Crystal record: Co4Pt5Zn (P4/mmm)

The starting structure is a calculated one from the Alexandria database (agm006111775).

How was it computed?
Our DFT code relaxed the cell in PBEsol, with our DFT code's soft PAW datasets, plane waves to 420 eV, Gaussian smearing of 0.1 eV. That geometry also served for r2SCAN (VASP). A copy was also relaxed with the machine-learned potential MACE-MPA-0 and r2SCAN-L (VASP).

Computing times, on virtual CPUs of a shared AMD EPYC server
Method | k-points | One run
PBEsol (our DFT code) | 12×12×2 | 94 s on 1 CPU
r2SCAN (VASP) | 12×12×2 | not given
r2SCAN-L (VASP) | 12×12×2 | not given
HSE06 (our DFT code) | 11×11×2 | 54 s on 16 CPUs
MACE-MPA-0 | n/a | under 1 s on 1 CPU
PBEsol+DMFT (w2dynamics) | 14×14×2 | not given
One run is the wall time to compute the 10-atom cell from scratch, at fixed geometry with those k-points, plus any analysis of its bands, orbitals and charges, which differs between methods. DMFT's k-points and times are for primitive cells, which can have fewer atoms, and one run covers its bands and all the iterations of its loop.

r2SCAN-L is an orbital-free form of r2SCAN, which takes the density's Laplacian in place of the kinetic energy density. The density of states is a broadened average over interpolated bands, and can be 20% or more from the value at the Fermi level itself. Bulk Co4Pt5Zn was computed with parallel spins. At its relaxed geometry under PBEsol, the lower of two antiparallel starts ends within 15 meV per magnetic atom, so the true order is left open.

Where are the atoms?
The crystal is tetragonal (P4/mmm). Its primitive cell in POSCAR format:
Co4Pt5Zn
1.0
2.6901 0 0
0 2.6901 0
0 0 18.1913
Co Zn Pt
4 1 5
Direct
0 0 0.0992
0 0 0.9008
0 0 0.2983
0 0 0.7017
0 0 0.5
0.5 0.5 0
0.5 0.5 0.1986
0.5 0.5 0.8014
0.5 0.5 0.396
0.5 0.5 0.604

What is known of its stability?
At 0 K, PBEsol finds no imaginary vibration at the zone centre.

What does the calculation predict?
Property | PBEsol | MACE-MPA-0 | r2SCAN | r2SCAN-L
Formation energy (eV/atom) | −0.151 | −0.170 | n/a | −0.159
Bulk modulus (GPa) | 240 | 228 | n/a | n/a
Density of states within 0.4 eV of E_F (states/eV per atom) | 1.03 | n/a | 0.74 | 0.90
Shear modulus (GPa) | 109 | 98 | n/a | n/a

Local-orbital PBEsol in the program CP2K has no result, as it didn't converge within the allowed steps.